Tetragonal Cs2LiInBr6 from first principles

Cs2LiInBr6 was modelled from Cs2LiInI6 (P4/mmm; itself made from CsPbI3 by substitution) by replacing I by Br.

The geometry is from PBEsol (VASP, 520 eV cutoff) under symmetry constraints. Values from the machine-learned potential MACE-MPA-0 follow a separate relaxation.

Computing times, on virtual CPUs of a shared server
Method | k-points | One run
PBEsol (VASP) | 6×6×3 | 2.5 min on 4 CPUs
MACE-MPA-0 | n/a | under 1 s on 1 CPU
One run is the wall time to compute the 10-atom cell from scratch, at fixed geometry with those k-points, plus any analysis of its bands, orbitals and charges, which differs between methods.

A machine-learned potential finds that this structure, once disturbed, distorts and gains at least 42 meV per atom. The formation energy's elemental references include the Br2 molecule.

Property | Method and value
Band gap (eV) | PBEsol gives 0.31
Formation energy (eV/atom) | PBEsol gives −1.479, MACE-MPA-0 gives −1.499
Volume per atom (Å³) | PBEsol gives 32.84, MACE-MPA-0 gives 37.75
Bulk modulus (GPa) | MACE-MPA-0 gives 14
Harmonic-mean electron mass (m_e) | PBEsol gives 0.394
Harmonic-mean hole mass (m_e) | PBEsol gives 1.30

In PBEsol the gap is indirect; the valence edge is mainly Br p; the conduction edge is mainly Br p and In s. Local-orbital revPBE+D3(BJ) in the program CP2K disagrees on the band gap, giving 0.04 eV.

At 0 K, MACE-MPA-0 finds a vibration that is very soft or unstable.

data_Cs2LiInBr6
_symmetry_space_group_name_H-M 'P4/mmm'
_symmetry_Int_Tables_number 123
_cell_length_a 5.455
_cell_length_b 5.455
_cell_length_c 11.035
_cell_angle_alpha 90
_cell_angle_beta 90
_cell_angle_gamma 90
loop_
_atom_site_label
_atom_site_fract_x
_atom_site_fract_y
_atom_site_fract_z
Li1 0 0 0.5
In1 0 0 0
Br1 0 0.5 0
Br2 0 0 0.2323
Br3 0 0.5 0.5
Cs1 0.5 0.5 0.2855